Relaxed structures: In5NP2As2

Hydrostatic pressure was applied to In5NP2As2. The atoms and the lattice relaxed at each pressure.

In5NP2As2 (R3m), relaxed in GAM (VASP):
{"group": "R3m", "cell": {"a": 4.192, "c": 51.42}, "sites": [["As", "3a", 0, 0, 0.1451], ["As", "3a", 0, 0, 0.5507], ["In", "3a", 0, 0, 0.0035], ["In", "3a", 0, 0, 0.1973], ["In", "3a", 0, 0, 0.4036], ["In", "3a", 0, 0, 0.6032], ["In", "3a", 0, 0, 0.7913], ["N", "3a", 0, 0, 0.7484], ["P", "3a", 0, 0, 0.3535], ["P", "3a", 0, 0, 0.9534]]}

In5NP2As2 (R3m), relaxed in r2SCAN+D3(BJ)-ATM (our DFT code):
{"group": "R3m", "cell": {"a": 4.095, "c": 50.414}, "sites": [["As", "3a", 0, 0, 0.4498], ["As", "3a", 0, 0, 0.8549], ["In", "3a", 0, 0, 0.2088], ["In", "3a", 0, 0, 0.3978], ["In", "3a", 0, 0, 0.595], ["In", "3a", 0, 0, 0.8033], ["In", "3a", 0, 0, 0.9964], ["N", "3a", 0, 0, 0.2516], ["P", "3a", 0, 0, 0.0469], ["P", "3a", 0, 0, 0.6456]]}

In5NP2As2 (R3m), relaxed in HSEsol (our DFT code):
{"group": "R3m", "cell": {"a": 4.066, "c": 50.084}, "sites": [["As", "3a", 0, 0, 0.4498], ["As", "3a", 0, 0, 0.855], ["In", "3a", 0, 0, 0.2087], ["In", "3a", 0, 0, 0.3979], ["In", "3a", 0, 0, 0.595], ["In", "3a", 0, 0, 0.8033], ["In", "3a", 0, 0, 0.9964], ["N", "3a", 0, 0, 0.2515], ["P", "3a", 0, 0, 0.0469], ["P", "3a", 0, 0, 0.6455]]}

In5NP2As2 (R3m), relaxed in LDA (CP2K):
{"group": "R3m", "cell": {"a": 4.064, "c": 50.125}, "sites": [["As", "3a", 0, 0, 0.1451], ["As", "3a", 0, 0, 0.5503], ["In", "3a", 0, 0, 0.0037], ["In", "3a", 0, 0, 0.1967], ["In", "3a", 0, 0, 0.4049], ["In", "3a", 0, 0, 0.6023], ["In", "3a", 0, 0, 0.7911], ["N", "3a", 0, 0, 0.7482], ["P", "3a", 0, 0, 0.3543], ["P", "3a", 0, 0, 0.9532]]}

In5NP2As2 (R3m), at 1 GPa, relaxed in r2SCAN (our DFT code):
{"group": "R3m", "cell": {"a": 4.09, "c": 50.369}, "sites": [["As", "3a", 0, 0, 0.1451], ["As", "3a", 0, 0, 0.5502], ["In", "3a", 0, 0, 0.0037], ["In", "3a", 0, 0, 0.1967], ["In", "3a", 0, 0, 0.405], ["In", "3a", 0, 0, 0.6022], ["In", "3a", 0, 0, 0.7912], ["N", "3a", 0, 0, 0.7484], ["P", "3a", 0, 0, 0.3544], ["P", "3a", 0, 0, 0.9532]]}

In5NP2As2 (R3m), at 1 GPa, relaxed in PBEsol (our DFT code):
{"group": "R3m", "cell": {"a": 4.07, "c": 50.215}, "sites": [["As", "3a", 0, 0, 0.1451], ["As", "3a", 0, 0, 0.5504], ["In", "3a", 0, 0, 0.0037], ["In", "3a", 0, 0, 0.1967], ["In", "3a", 0, 0, 0.405], ["In", "3a", 0, 0, 0.6023], ["In", "3a", 0, 0, 0.791], ["N", "3a", 0, 0, 0.7482], ["P", "3a", 0, 0, 0.3544], ["P", "3a", 0, 0, 0.9533]]}

In5NP2As2 (R3m), at 1 GPa, relaxed in r2SCAN+D3(BJ)-ATM (our DFT code):
{"group": "R3m", "cell": {"a": 4.075, "c": 50.216}, "sites": [["As", "3a", 0, 0, 0.1451], ["As", "3a", 0, 0, 0.5503], ["In", "3a", 0, 0, 0.0037], ["In", "3a", 0, 0, 0.1967], ["In", "3a", 0, 0, 0.405], ["In", "3a", 0, 0, 0.6022], ["In", "3a", 0, 0, 0.7912], ["N", "3a", 0, 0, 0.7483], ["P", "3a", 0, 0, 0.3545], ["P", "3a", 0, 0, 0.9532]]}

In5NP2As2 (R3m), at 1 GPa, relaxed in HSE06 (our DFT code):
{"group": "R3m", "cell": {"a": 4.087, "c": 50.302}, "sites": [["As", "3a", 0, 0, 0.145], ["As", "3a", 0, 0, 0.5502], ["In", "3a", 0, 0, 0.0036], ["In", "3a", 0, 0, 0.1967], ["In", "3a", 0, 0, 0.405], ["In", "3a", 0, 0, 0.6022], ["In", "3a", 0, 0, 0.7913], ["N", "3a", 0, 0, 0.7485], ["P", "3a", 0, 0, 0.3544], ["P", "3a", 0, 0, 0.9531]]}

In5NP2As2 (R3m), at 1 GPa, relaxed in HSEsol (our DFT code):
{"group": "R3m", "cell": {"a": 4.048, "c": 49.882}, "sites": [["As", "3a", 0, 0, 0.145], ["As", "3a", 0, 0, 0.5502], ["In", "3a", 0, 0, 0.0036], ["In", "3a", 0, 0, 0.1967], ["In", "3a", 0, 0, 0.405], ["In", "3a", 0, 0, 0.6021], ["In", "3a", 0, 0, 0.7912], ["N", "3a", 0, 0, 0.7484], ["P", "3a", 0, 0, 0.3545], ["P", "3a", 0, 0, 0.9532]]}

In5NP2As2 (R3m), at 1 GPa, relaxed in LDA (CP2K):
{"group": "R3m", "cell": {"a": 4.045, "c": 49.925}, "sites": [["As", "3a", 0, 0, 0.4496], ["As", "3a", 0, 0, 0.8549], ["In", "3a", 0, 0, 0.2089], ["In", "3a", 0, 0, 0.3977], ["In", "3a", 0, 0, 0.595], ["In", "3a", 0, 0, 0.8033], ["In", "3a", 0, 0, 0.9963], ["N", "3a", 0, 0, 0.2519], ["P", "3a", 0, 0, 0.0467], ["P", "3a", 0, 0, 0.6456]]}

In5NP2As2 (R3m), at 2 GPa, relaxed in r2SCAN (our DFT code):
{"group": "R3m", "cell": {"a": 4.07, "c": 50.177}, "sites": [["As", "3a", 0, 0, 0.1451], ["As", "3a", 0, 0, 0.5503], ["In", "3a", 0, 0, 0.0037], ["In", "3a", 0, 0, 0.1967], ["In", "3a", 0, 0, 0.405], ["In", "3a", 0, 0, 0.6022], ["In", "3a", 0, 0, 0.7912], ["N", "3a", 0, 0, 0.7483], ["P", "3a", 0, 0, 0.3545], ["P", "3a", 0, 0, 0.9532]]}

In5NP2As2 (R3m), at 2 GPa, relaxed in PBEsol (our DFT code):
{"group": "R3m", "cell": {"a": 4.05, "c": 50.019}, "sites": [["As", "3a", 0, 0, 0.4496], ["As", "3a", 0, 0, 0.8549], ["In", "3a", 0, 0, 0.2091], ["In", "3a", 0, 0, 0.3977], ["In", "3a", 0, 0, 0.595], ["In", "3a", 0, 0, 0.8034], ["In", "3a", 0, 0, 0.9963], ["N", "3a", 0, 0, 0.252], ["P", "3a", 0, 0, 0.0467], ["P", "3a", 0, 0, 0.6455]]}

In5NP2As2 (R3m), at 2 GPa, relaxed in r2SCAN+D3(BJ)-ATM (our DFT code):
{"group": "R3m", "cell": {"a": 4.056, "c": 50.031}, "sites": [["As", "3a", 0, 0, 0.4497], ["As", "3a", 0, 0, 0.8549], ["In", "3a", 0, 0, 0.2089], ["In", "3a", 0, 0, 0.3978], ["In", "3a", 0, 0, 0.595], ["In", "3a", 0, 0, 0.8033], ["In", "3a", 0, 0, 0.9963], ["N", "3a", 0, 0, 0.2518], ["P", "3a", 0, 0, 0.0468], ["P", "3a", 0, 0, 0.6455]]}

In5NP2As2 (R3m), at 2 GPa, relaxed in HSE06 (our DFT code):
{"group": "R3m", "cell": {"a": 4.068, "c": 50.116}, "sites": [["As", "3a", 0, 0, 0.145], ["As", "3a", 0, 0, 0.5502], ["In", "3a", 0, 0, 0.0036], ["In", "3a", 0, 0, 0.1967], ["In", "3a", 0, 0, 0.405], ["In", "3a", 0, 0, 0.6022], ["In", "3a", 0, 0, 0.7912], ["N", "3a", 0, 0, 0.7484], ["P", "3a", 0, 0, 0.3545], ["P", "3a", 0, 0, 0.9532]]}

In5NP2As2 (R3m), at 2 GPa, relaxed in HSEsol (our DFT code):
{"group": "R3m", "cell": {"a": 4.031, "c": 49.712}, "sites": [["As", "3a", 0, 0, 0.4497], ["As", "3a", 0, 0, 0.855], ["In", "3a", 0, 0, 0.2088], ["In", "3a", 0, 0, 0.3979], ["In", "3a", 0, 0, 0.5949], ["In", "3a", 0, 0, 0.8033], ["In", "3a", 0, 0, 0.9963], ["N", "3a", 0, 0, 0.2517], ["P", "3a", 0, 0, 0.0468], ["P", "3a", 0, 0, 0.6455]]}

In5NP2As2 (R3m), at 2 GPa, relaxed in LDA (CP2K):
{"group": "R3m", "cell": {"a": 4.026, "c": 49.741}, "sites": [["As", "3a", 0, 0, 0.4496], ["As", "3a", 0, 0, 0.8549], ["In", "3a", 0, 0, 0.209], ["In", "3a", 0, 0, 0.3977], ["In", "3a", 0, 0, 0.595], ["In", "3a", 0, 0, 0.8033], ["In", "3a", 0, 0, 0.9963], ["N", "3a", 0, 0, 0.252], ["P", "3a", 0, 0, 0.0467], ["P", "3a", 0, 0, 0.6455]]}

In5NP2As2 (R3m), at 3 GPa, relaxed in r2SCAN (our DFT code):
{"group": "R3m", "cell": {"a": 4.052, "c": 49.997}, "sites": [["As", "3a", 0, 0, 0.4497], ["As", "3a", 0, 0, 0.8549], ["In", "3a", 0, 0, 0.2089], ["In", "3a", 0, 0, 0.3978], ["In", "3a", 0, 0, 0.595], ["In", "3a", 0, 0, 0.8033], ["In", "3a", 0, 0, 0.9963], ["N", "3a", 0, 0, 0.2519], ["P", "3a", 0, 0, 0.0468], ["P", "3a", 0, 0, 0.6455]]}

In5NP2As2 (R3m), at 3 GPa, relaxed in PBEsol (our DFT code):
{"group": "R3m", "cell": {"a": 4.031, "c": 49.839}, "sites": [["As", "3a", 0, 0, 0.4495], ["As", "3a", 0, 0, 0.8549], ["In", "3a", 0, 0, 0.2091], ["In", "3a", 0, 0, 0.3977], ["In", "3a", 0, 0, 0.5949], ["In", "3a", 0, 0, 0.8034], ["In", "3a", 0, 0, 0.9963], ["N", "3a", 0, 0, 0.2521], ["P", "3a", 0, 0, 0.0467], ["P", "3a", 0, 0, 0.6455]]}

In5NP2As2 (R3m), at 3 GPa, relaxed in r2SCAN+D3(BJ)-ATM (our DFT code):
{"group": "R3m", "cell": {"a": 4.038, "c": 49.858}, "sites": [["As", "3a", 0, 0, 0.4496], ["As", "3a", 0, 0, 0.8549], ["In", "3a", 0, 0, 0.2089], ["In", "3a", 0, 0, 0.3978], ["In", "3a", 0, 0, 0.595], ["In", "3a", 0, 0, 0.8034], ["In", "3a", 0, 0, 0.9963], ["N", "3a", 0, 0, 0.2519], ["P", "3a", 0, 0, 0.0467], ["P", "3a", 0, 0, 0.6454]]}

In5NP2As2 (R3m), at 3 GPa, relaxed in HSE06 (our DFT code):
{"group": "R3m", "cell": {"a": 4.049, "c": 49.943}, "sites": [["As", "3a", 0, 0, 0.145], ["As", "3a", 0, 0, 0.5503], ["In", "3a", 0, 0, 0.0037], ["In", "3a", 0, 0, 0.1967], ["In", "3a", 0, 0, 0.405], ["In", "3a", 0, 0, 0.6022], ["In", "3a", 0, 0, 0.7912], ["N", "3a", 0, 0, 0.7482], ["P", "3a", 0, 0, 0.3545], ["P", "3a", 0, 0, 0.9532]]}

In5NP2As2 (R3m), at 3 GPa, relaxed in HSEsol (our DFT code):
{"group": "R3m", "cell": {"a": 4.014, "c": 49.552}, "sites": [["As", "3a", 0, 0, 0.1451], ["As", "3a", 0, 0, 0.5503], ["In", "3a", 0, 0, 0.0037], ["In", "3a", 0, 0, 0.1966], ["In", "3a", 0, 0, 0.4051], ["In", "3a", 0, 0, 0.6021], ["In", "3a", 0, 0, 0.7911], ["N", "3a", 0, 0, 0.7482], ["P", "3a", 0, 0, 0.3546], ["P", "3a", 0, 0, 0.9532]]}

In5NP2As2 (R3m), at 3 GPa, relaxed in LDA (CP2K):
{"group": "R3m", "cell": {"a": 4.009, "c": 49.569}, "sites": [["As", "3a", 0, 0, 0.1451], ["As", "3a", 0, 0, 0.5505], ["In", "3a", 0, 0, 0.0037], ["In", "3a", 0, 0, 0.1966], ["In", "3a", 0, 0, 0.405], ["In", "3a", 0, 0, 0.6023], ["In", "3a", 0, 0, 0.7909], ["N", "3a", 0, 0, 0.7479], ["P", "3a", 0, 0, 0.3545], ["P", "3a", 0, 0, 0.9533]]}

In5NP2As2 (R3m), at 4 GPa, relaxed in r2SCAN (our DFT code):
{"group": "R3m", "cell": {"a": 4.035, "c": 49.829}, "sites": [["As", "3a", 0, 0, 0.4496], ["As", "3a", 0, 0, 0.8549], ["In", "3a", 0, 0, 0.2089], ["In", "3a", 0, 0, 0.3978], ["In", "3a", 0, 0, 0.595], ["In", "3a", 0, 0, 0.8034], ["In", "3a", 0, 0, 0.9963], ["N", "3a", 0, 0, 0.252], ["P", "3a", 0, 0, 0.0467], ["P", "3a", 0, 0, 0.6454]]}

In5NP2As2 (R3m), at 4 GPa, relaxed in PBEsol (our DFT code):
{"group": "R3m", "cell": {"a": 4.014, "c": 49.671}, "sites": [["As", "3a", 0, 0, 0.1452], ["As", "3a", 0, 0, 0.5505], ["In", "3a", 0, 0, 0.0037], ["In", "3a", 0, 0, 0.1966], ["In", "3a", 0, 0, 0.4051], ["In", "3a", 0, 0, 0.6023], ["In", "3a", 0, 0, 0.7908], ["N", "3a", 0, 0, 0.7478], ["P", "3a", 0, 0, 0.3546], ["P", "3a", 0, 0, 0.9534]]}

In5NP2As2 (R3m), at 4 GPa, relaxed in GAM (VASP):
{"group": "R3m", "cell": {"a": 4.097, "c": 50.427}, "sites": [["As", "3a", 0, 0, 0.1453], ["As", "3a", 0, 0, 0.5509], ["In", "3a", 0, 0, 0.0035], ["In", "3a", 0, 0, 0.1972], ["In", "3a", 0, 0, 0.4038], ["In", "3a", 0, 0, 0.6031], ["In", "3a", 0, 0, 0.7912], ["N", "3a", 0, 0, 0.748], ["P", "3a", 0, 0, 0.3536], ["P", "3a", 0, 0, 0.9534]]}

In5NP2As2 (R3m), at 4 GPa, relaxed in r2SCAN+D3(BJ)-ATM (our DFT code):
{"group": "R3m", "cell": {"a": 4.021, "c": 49.695}, "sites": [["As", "3a", 0, 0, 0.4496], ["As", "3a", 0, 0, 0.8549], ["In", "3a", 0, 0, 0.209], ["In", "3a", 0, 0, 0.3978], ["In", "3a", 0, 0, 0.5949], ["In", "3a", 0, 0, 0.8034], ["In", "3a", 0, 0, 0.9963], ["N", "3a", 0, 0, 0.252], ["P", "3a", 0, 0, 0.0467], ["P", "3a", 0, 0, 0.6454]]}

In5NP2As2 (R3m), at 4 GPa, relaxed in HSE06 (our DFT code):
{"group": "R3m", "cell": {"a": 4.032, "c": 49.78}, "sites": [["As", "3a", 0, 0, 0.1451], ["As", "3a", 0, 0, 0.5503], ["In", "3a", 0, 0, 0.0037], ["In", "3a", 0, 0, 0.1966], ["In", "3a", 0, 0, 0.405], ["In", "3a", 0, 0, 0.6022], ["In", "3a", 0, 0, 0.7911], ["N", "3a", 0, 0, 0.7481], ["P", "3a", 0, 0, 0.3546], ["P", "3a", 0, 0, 0.9533]]}

In5NP2As2 (R3m), at 4 GPa, relaxed in HSEsol (our DFT code):
{"group": "R3m", "cell": {"a": 3.996, "c": 49.418}, "sites": [["As", "3a", 0, 0, 0.1451], ["As", "3a", 0, 0, 0.5504], ["In", "3a", 0, 0, 0.0037], ["In", "3a", 0, 0, 0.1966], ["In", "3a", 0, 0, 0.4051], ["In", "3a", 0, 0, 0.6021], ["In", "3a", 0, 0, 0.791], ["N", "3a", 0, 0, 0.7481], ["P", "3a", 0, 0, 0.3547], ["P", "3a", 0, 0, 0.9533]]}

In5NP2As2 (R3m), at 4 GPa, relaxed in LDA (CP2K):
{"group": "R3m", "cell": {"a": 3.992, "c": 49.408}, "sites": [["As", "3a", 0, 0, 0.4495], ["As", "3a", 0, 0, 0.8548], ["In", "3a", 0, 0, 0.2091], ["In", "3a", 0, 0, 0.3977], ["In", "3a", 0, 0, 0.595], ["In", "3a", 0, 0, 0.8034], ["In", "3a", 0, 0, 0.9963], ["N", "3a", 0, 0, 0.2522], ["P", "3a", 0, 0, 0.0466], ["P", "3a", 0, 0, 0.6454]]}
